Monoclinic V2Se3SH2 from first principles

This crystal was built from VSe2H (R3m) by replacing 25% of the Se by S in an ordered pattern.

The geometry is from r2SCAN+D3(BJ) (VASP, 520 eV cutoff) under symmetry constraints. Single-point runs followed with the hybrid HSE06+D3(BJ) (VASP) and the hybrid HSE12 (VASP). Values from rev-vdW-DF2 (VASP) follow a separate relaxation.

Computing times, on virtual CPUs of a shared Intel Xeon server
Method | k-points | One run
r2SCAN+D3(BJ) (VASP) | 7×4×4 | 3.4 min on 1 CPU
rev-vdW-DF2 (VASP) | 7×4×4 | 1.7 min on 1 CPU
HSE06+D3(BJ) (VASP) | 4×3×2 | 3.9 min on 4 CPUs
HSE12 (VASP) | 4×3×2 | 4 min on 4 CPUs
HSE06+BSE (VASP) | 9×5×5 | 21 min on 16 CPUs
One run is the wall time to compute the 8-atom cell from scratch, at fixed geometry with those k-points, plus any analysis of its bands, orbitals and charges, which differs between methods. The time of a method with +BSE in its name includes its semilocal bands and screening, but not the run whose gap it borrows.

The formation energy's elemental references include the S8 molecule. Optical values are for the mean permittivity over polarisations, from direct transitions, broadened by 0.1 eV or more, and lack excitons, local fields and phonons. They have a k-mesh of their own (14×8×8), which can leave them a few per cent off. For HSE06+D3(BJ) and HSE12 they come from the transitions of r2SCAN+D3(BJ), all moved by the difference between the direct gaps, which can jump by a few tenths of an eV where that gap changes its k-point or its bands. The onset of absorption is not the band gap. In tests on known crystals, it was typically 23% too low in PBEsol and 8% too low in r2SCAN, but 9% too high with the hybrid HSE06. In tests on transparent crystals, the index at 589 nm was typically 11% too high in PBEsol and 6% too high in r2SCAN, and 3 or 4% off with the hybrid HSE06. HSE12 is a refit of the screened hybrid HSE06, with more exact exchange.

The crystal is monoclinic (Pm). Its primitive cell in extended XYZ format, in Å:
8
Lattice="3.2102 0 0 0 -5.5579 -0.0055 0 1.8464 -6.4864" pbc="T T T"
H 0 -1.866 -0.018
H 1.605 -2.771 -6.464
V 0 1.829 -6.451
V 1.605 -0.915 -6.464
S 1.605 0.915 -4.933
Se 0 -1.858 -4.78
Se 0 -3.714 -1.659
Se 1.605 -0.914 -1.674

Property | r2SCAN+D3(BJ) | HSE06+D3(BJ) | rev-vdW-DF2 | HSE12
Band gap (eV) | 0.93 | 1.38 | 0.79 | 1.57
Formation energy (eV/atom) | −0.648 | n/a | −0.605 | n/a
Volume per atom (Å³) | 14.47 | n/a | 14.56 | n/a
Onset of strong absorption (10 per μm), in eV | 1.96 | 2.45 | 1.69 | 2.65
Reflectance at 589 nm (%) | 49.0 | 39.5 | 51.3 | 37.1
Refractive index at 589 nm | 5.48 | 4.39 | 5.39 | 4.11

In r2SCAN+D3(BJ) the gap is indirect; the valence edge is mainly V d and Se p; the conduction edge is mainly V d. VdW-DF2 in the program VASP disagrees on the volume per atom, giving 16.51 Å³.